Relaxed structures: Y2S3

The amount of As in Y2S3 was varied, by putting it in place of one S atom (5-fold site) in cells of 40 and 20 atoms. In each cell the atoms and the lattice relaxed.

Y2S3 (Pnma), relaxed in r2SCAN:
{"group": "Pnma", "cell": {"a": 10.64, "b": 3.872, "c": 10.508}, "sites": [["S", "4c", 0.0465, 0.75, 0.3729], ["S", "4c", 0.1188, 0.25, 0.9446], ["S", "4c", 0.227, 0.75, 0.6951], ["Y", "4c", 0.0099, 0.25, 0.1868], ["Y", "4c", 0.1916, 0.25, 0.5045]]}

Y2S3 (Pnma), relaxed in r2SCAN+D3(BJ)-ATM:
{"group": "Pnma", "cell": {"a": 10.607, "b": 3.859, "c": 10.449}, "sites": [["S", "4c", 0.0464, 0.75, 0.3731], ["S", "4c", 0.1191, 0.25, 0.9446], ["S", "4c", 0.2273, 0.75, 0.696], ["Y", "4c", 0.0101, 0.25, 0.1869], ["Y", "4c", 0.192, 0.25, 0.5042]]}

Y2S3 (Pnma), relaxed in HSE12s:
{"group": "Pnma", "cell": {"a": 10.597, "b": 3.861, "c": 10.473}, "sites": [["S", "4c", 0.0464, 0.75, 0.373], ["S", "4c", 0.1188, 0.25, 0.9451], ["S", "4c", 0.227, 0.75, 0.6949], ["Y", "4c", 0.0094, 0.25, 0.1871], ["Y", "4c", 0.1914, 0.25, 0.505]]}

As substituting for S (5-fold site) in Y2S3 (Pnma), 4.17% As, spin-polarized, relaxed in r2SCAN:
40
Lattice="0 -7.7682 0 10.657 0 -0.0178 -0.0173 3.8841 10.5385" pbc="T T T"
Y 3.263 -4.889 0.091
Y 7.463 -2.913 0.052
Y 3.263 -0.937 0.091
S 9.424 -4.862 0.57
S 9.424 -0.964 0.57
S 5.825 -4.842 1.331
S 5.825 -0.984 1.331
Y 0.108 -6.797 1.976
Y 0.128 -2.913 1.969
S 2.897 -6.797 2.106
S 2.887 -2.913 2.086
S 8.232 -2.913 3.151
S 8.235 0.971 3.159
Y 5.423 -2.913 3.297
Y 5.434 0.971 3.296
S 0.487 -4.855 3.927
S 0.487 -0.971 3.927
S 4.066 -4.851 4.674
S 4.066 -0.976 4.674
Y 8.619 -4.864 5.166
Y 8.619 -0.962 5.166
Y 2.034 -2.913 5.299
Y 2.041 0.971 5.309
S 6.641 -2.913 5.822
S 6.617 0.971 5.818
S 10.139 -2.913 6.59
S 10.144 0.971 6.58
Y 5.232 -4.822 7.205
Y 5.232 -1.004 7.205
S 2.393 -4.855 7.294
S 2.393 -0.971 7.294
Y 10.536 -0.968 8.541
S 7.71 -0.937 8.53
S 7.71 2.879 8.53
Y 10.536 2.91 8.541
As 4.649 0.971 9.13
S 4.804 -2.913 9.191
S 1.244 0.971 9.947
S 1.241 -2.913 9.956
Y 7.341 -2.913 10.483

As substituting for S (5-fold site) in Y2S3 (Pnma), 4.17% As, spin-polarized, relaxed in PBEsol:
40
Lattice="0 -7.6851 0 10.5645 0 -0.0218 -0.0215 3.8425 10.287" pbc="T T T"
Y 7.401 -2.882 0.023
Y 3.205 -4.838 0.062
Y 3.205 -0.926 0.062
S 9.318 -4.813 0.554
S 9.318 -0.951 0.554
S 5.765 -4.784 1.267
S 5.765 -0.98 1.267
Y 0.106 -6.724 1.937
Y 0.119 -2.882 1.929
S 2.853 -6.724 2.093
S 2.846 -2.882 2.072
S 8.141 0.961 3.047
S 8.147 -2.882 3.053
Y 5.384 -2.882 3.208
Y 5.387 0.961 3.204
S 0.471 -4.804 3.852
S 0.471 -0.959 3.852
S 4.015 -4.799 4.556
S 4.015 -0.965 4.556
Y 8.523 -4.812 5.072
Y 8.523 -0.952 5.072
Y 2.037 -2.882 5.154
Y 2.044 0.961 5.164
S 6.587 -2.882 5.684
S 6.561 0.961 5.682
S 10.073 -2.882 6.412
S 10.073 0.961 6.405
Y 5.182 -4.769 7.037
Y 5.182 -0.995 7.037
S 2.397 -4.809 7.17
S 2.397 -0.955 7.17
Y 10.438 -0.957 8.333
S 7.67 -0.938 8.263
S 7.67 2.859 8.263
Y 10.438 2.878 8.333
As 4.626 0.961 8.948
S 4.768 -2.882 8.986
S 1.229 -2.882 9.719
S 1.23 0.961 9.717
Y 7.298 -2.882 10.247

As substituting for S (5-fold site) in Y2S3 (Pnma), 4.17% As, spin-polarized, relaxed in r2SCAN+D3(BJ)-ATM:
40
Lattice="0 -7.7419 0 10.6258 0 -0.0184 -0.0179 3.8709 10.4749" pbc="T T T"
Y 7.443 -2.903 0.047
Y 3.247 -4.872 0.084
Y 3.247 -0.935 0.084
S 9.392 -4.846 0.566
S 9.392 -0.96 0.566
S 5.806 -4.826 1.318
S 5.806 -0.981 1.318
Y 0.109 -6.774 1.966
Y 0.127 -2.903 1.958
S 2.885 -6.774 2.104
S 2.876 -2.903 2.083
S 8.206 -2.903 3.125
S 8.207 0.968 3.131
Y 5.41 -2.903 3.274
Y 5.421 0.968 3.274
S 0.485 -4.839 3.907
S 0.485 -0.967 3.907
S 4.051 -4.834 4.645
S 4.051 -0.972 4.645
Y 8.589 -4.848 5.141
Y 8.589 -0.959 5.141
Y 2.033 -2.903 5.264
Y 2.04 0.968 5.274
S 6.622 -2.903 5.787
S 6.598 0.968 5.784
S 10.112 -2.903 6.546
S 10.117 0.968 6.538
Y 5.215 -4.805 7.162
Y 5.215 -1.001 7.162
S 2.39 -4.839 7.263
S 2.39 -0.968 7.263
Y 10.502 -0.965 8.489
S 7.693 -0.936 8.463
S 7.693 2.871 8.463
Y 10.502 2.9 8.489
S 4.79 -2.903 9.138
As 4.64 0.968 9.08
S 1.238 -2.903 9.896
S 1.24 0.968 9.888
Y 7.325 -2.903 10.423

As substituting for S (5-fold site) in Y2S3 (Pnma), 4.17% As, spin-polarized, relaxed in HSE06:
40
Lattice="0 -7.7514 0 10.625 0 -0.019 -0.0184 3.8757 10.5022" pbc="T T T"
Y 3.25 -4.88 0.094
Y 7.449 -2.907 0.058
Y 3.25 -0.933 0.094
S 9.398 -4.852 0.563
S 9.398 -0.961 0.563
S 5.803 -4.832 1.323
S 5.803 -0.982 1.323
Y 0.104 -6.782 1.973
Y 0.126 -2.907 1.964
S 2.886 -6.782 2.103
S 2.877 -2.907 2.079
S 8.205 -2.907 3.134
S 8.209 0.969 3.144
Y 5.401 -2.907 3.281
Y 5.415 0.969 3.282
S 0.484 -4.845 3.916
S 0.484 -0.969 3.916
S 4.053 -4.84 4.662
S 4.053 -0.974 4.662
Y 8.593 -4.854 5.141
Y 8.593 -0.959 5.141
Y 2.027 -2.907 5.287
Y 2.036 0.969 5.296
S 6.622 -2.907 5.794
S 6.597 0.969 5.791
S 10.108 -2.907 6.562
S 10.115 0.969 6.552
Y 5.221 -4.811 7.18
Y 5.221 -1.003 7.18
S 2.387 -4.845 7.27
S 2.387 -0.969 7.27
Y 10.506 -0.965 8.507
S 7.686 -0.932 8.503
S 7.686 2.87 8.503
Y 10.506 2.903 8.507
As 4.628 0.969 9.097
S 4.79 -2.907 9.16
S 1.235 -2.907 9.927
S 1.239 0.969 9.916
Y 7.317 -2.907 10.443

As substituting for S (5-fold site) in Y2S3 (Pnma), 4.17% As, spin-polarized, relaxed in HSE12s:
40
Lattice="0 -7.7474 0 10.6163 0 -0.0185 -0.0179 3.8737 10.5056" pbc="T T T"
Y 3.25 -4.879 0.098
Y 7.443 -2.905 0.061
Y 3.25 -0.932 0.098
S 9.392 -4.85 0.563
S 9.392 -0.961 0.563
S 5.8 -4.83 1.326
S 5.8 -0.981 1.326
Y 0.102 -6.779 1.973
Y 0.124 -2.905 1.964
S 2.885 -6.779 2.102
S 2.875 -2.905 2.077
S 8.199 -2.905 3.136
S 8.205 0.968 3.149
Y 5.394 -2.905 3.282
Y 5.409 0.968 3.284
S 0.485 -4.842 3.916
S 0.485 -0.969 3.916
S 4.051 -4.837 4.665
S 4.051 -0.973 4.665
Y 8.589 -4.852 5.14
Y 8.589 -0.959 5.14
Y 2.022 -2.905 5.29
Y 2.032 0.968 5.3
S 6.616 -2.905 5.795
S 6.592 0.968 5.793
S 10.098 -2.905 6.565
S 10.105 0.968 6.556
Y 5.219 -4.808 7.181
Y 5.219 -1.003 7.181
S 2.383 -4.842 7.268
S 2.383 -0.969 7.268
Y 10.5 -0.965 8.51
S 7.678 -0.931 8.51
S 7.678 2.868 8.51
Y 10.5 2.902 8.51
As 4.623 0.968 9.099
S 4.785 -2.905 9.162
S 1.234 -2.905 9.931
S 1.238 0.968 9.92
Y 7.308 -2.905 10.444

As substituting for S (5-fold site) in Y2S3 (Pnma), 8.33% As, spin-polarized, relaxed in r2SCAN:
20
Lattice="0 3.8941 0 -0.0298 0 10.586 10.6736 0 -0.0308" pbc="T T T"
Y 7.471 0.974 0.053
Y 3.248 2.921 0.146
S 9.471 2.921 0.562
S 5.836 2.921 1.336
Y 0.131 0.974 1.986
S 2.881 0.974 2.148
S 8.246 0.974 3.121
Y 5.436 0.974 3.31
S 0.482 2.921 3.94
S 4.078 2.921 4.682
Y 8.641 2.921 5.139
Y 2.038 0.974 5.316
S 6.673 0.974 5.816
S 10.139 0.974 6.597
Y 5.252 2.921 7.197
S 2.37 2.921 7.288
S 7.685 2.921 8.623
Y 10.542 2.921 8.555
As 4.619 0.974 9.159
S 1.229 0.974 9.993

As substituting for S (5-fold site) in Y2S3 (Pnma), 8.33% As, spin-polarized, relaxed in PBEsol (doubtful):
20
Lattice="0 3.8286 0 -0.0527 0 10.3284 10.6148 0 -0.0532" pbc="T T T"
Y 7.42 0.957 0.004
Y 3.168 2.871 0.094
S 9.375 2.871 0.526
S 5.781 2.871 1.244
Y 0.105 0.957 1.945
S 2.84 0.957 2.109
S 8.17 0.957 3.014
Y 5.394 0.957 3.2
S 0.462 2.871 3.869
S 4.02 2.871 4.553
Y 8.568 2.871 5.037
Y 2.036 0.957 5.186
S 6.618 0.957 5.662
S 10.102 0.957 6.393
Y 5.229 2.871 7.005
S 2.383 2.871 7.187
S 7.681 2.871 8.3
Y 10.459 2.871 8.329
As 4.68 0.957 9.005
S 1.179 0.957 9.762

As substituting for S (5-fold site) in Y2S3 (Pnma), 8.33% As, spin-polarized, relaxed in r2SCAN+D3(BJ)-ATM:
20
Lattice="0 3.88 0 -0.0327 0 10.5177 10.6429 0 -0.0336" pbc="T T T"
Y 7.449 0.97 0.041
Y 3.227 2.91 0.14
S 9.436 2.91 0.556
S 5.817 2.91 1.316
Y 0.127 0.97 1.976
S 2.869 0.97 2.144
S 8.218 0.97 3.094
Y 5.423 0.97 3.282
S 0.479 2.91 3.919
S 4.062 2.91 4.65
Y 8.61 2.91 5.114
Y 2.038 0.97 5.279
S 6.652 0.97 5.778
S 10.115 0.97 6.549
Y 5.236 2.91 7.15
S 2.371 2.91 7.258
S 7.672 2.91 8.541
Y 10.507 2.91 8.498
As 4.608 0.97 9.107
S 1.219 0.97 9.932

As substituting for S (5-fold site) in Y2S3 (Pnma), 8.33% As, spin-polarized, relaxed in HSE06:
20
Lattice="0 3.885 0 -0.0319 0 10.5446 10.6452 0 -0.0328" pbc="T T T"
Y 7.458 0.971 0.053
Y 3.232 2.914 0.151
S 9.449 2.914 0.555
S 5.816 2.914 1.324
Y 0.127 0.971 1.982
S 2.87 0.971 2.143
S 8.221 0.971 3.102
Y 5.417 0.971 3.291
S 0.479 2.914 3.927
S 4.066 2.914 4.667
Y 8.618 2.914 5.111
Y 2.034 0.971 5.301
S 6.656 0.971 5.785
S 10.114 0.971 6.563
Y 5.243 2.914 7.167
S 2.366 2.914 7.262
Y 10.515 2.914 8.517
S 7.665 2.914 8.591
As 4.599 0.971 9.125
S 1.221 0.971 9.96

As substituting for S (5-fold site) in Y2S3 (Pnma), 8.33% As, spin-polarized, relaxed in HSE12s:
20
Lattice="0 3.8832 0 -0.0311 0 10.5476 10.6374 0 -0.032" pbc="T T T"
Y 7.452 0.971 0.056
Y 3.231 2.912 0.155
S 9.444 2.912 0.555
S 5.813 2.912 1.328
Y 0.126 0.971 1.982
S 2.869 0.971 2.141
S 8.216 0.971 3.105
Y 5.411 0.971 3.293
S 0.48 2.912 3.926
S 4.065 2.912 4.669
Y 8.614 2.912 5.11
Y 2.029 0.971 5.304
S 6.651 0.971 5.786
S 10.104 0.971 6.566
Y 5.242 2.912 7.169
S 2.362 2.912 7.258
Y 10.51 2.912 8.519
S 7.658 2.912 8.598
As 4.596 0.971 9.127
S 1.221 0.971 9.963
